Relaxed structures: Fe2As

Films of Fe2As with (100) faces were cut to different thicknesses. Each has the bulk's composition, and bare surfaces. The in-plane lattice was held at the bulk's, and all atoms relaxed.

Fe2As (P4/nmm), spin-polarized, relaxed in PBE (VASP):
{"group": "P4/nmm", "origin": 2, "cell": {"a": 3.669, "c": 5.786}, "sites": [["As", "2c", 0.25, 0.25, 0.2656], ["Fe", "2a", 0.25, 0.75, 0], ["Fe", "2c", 0.25, 0.25, 0.6852]]}

The (100) surface of Fe2As (P4/nmm), 3.7 Å film, spin-polarized, relaxed in PBE (VASP):
6
Lattice="3.6693 0 0 0 5.7864 0 0 0 14.8346" pbc="T T F"
As 0 1.499 6.059
Fe 1.835 5.692 6.698
Fe 0 3.643 7.209
Fe 1.835 2.143 7.625
Fe 0 0.094 8.137
As 1.835 4.288 8.775

The (100) surface of Fe2As (P4/nmm), 5.5 Å film, spin-polarized, relaxed in PBE (VASP):
9
Lattice="3.6693 0 0 0 5.7864 0 0 0 16.6692" pbc="T T F"
As 0 1.57 6.348
Fe 1.835 5.749 6.459
Fe 0 4.022 6.726
Fe 0 0.1 8.335
Fe 1.835 1.708 8.335
As 1.835 4.157 8.335
Fe 0 4.022 9.943
Fe 1.835 5.749 10.21
As 0 1.57 10.322

The (100) surface of Fe2As (P4/nmm), 7.3 Å film, spin-polarized, relaxed in PBE (VASP):
12
Lattice="3.6693 0 0 0 5.7864 0 0 0 18.5038" pbc="T T F"
As 0 1.211 6.052
Fe 1.835 5.458 6.6
Fe 0 3.382 7.124
Fe 1.835 1.735 7.861
Fe 0 5.71 8.261
As 1.835 4.12 8.618
As 0 1.666 9.886
Fe 1.835 0.077 10.243
Fe 0 4.051 10.643
Fe 1.835 2.404 11.379
Fe 0 0.328 11.904
As 1.835 4.575 12.452

The (100) surface of Fe2As (P4/nmm), 9.2 Å film, spin-polarized, relaxed in PBE (VASP):
15
Lattice="3.6693 0 0 0 5.7864 0 0 0 20.3384" pbc="T T F"
As 0 1.407 6.121
Fe 1.835 5.607 6.548
Fe 0 3.666 7.062
Fe 1.835 1.867 7.919
Fe 0 0.159 8.29
As 1.835 4.311 8.577
Fe 1.835 0.305 10.169
As 0 1.748 10.169
Fe 0 4.132 10.169
As 1.835 4.311 11.762
Fe 0 0.159 12.048
Fe 1.835 1.867 12.42
Fe 0 3.666 13.276
Fe 1.835 5.607 13.79
As 0 1.407 14.218
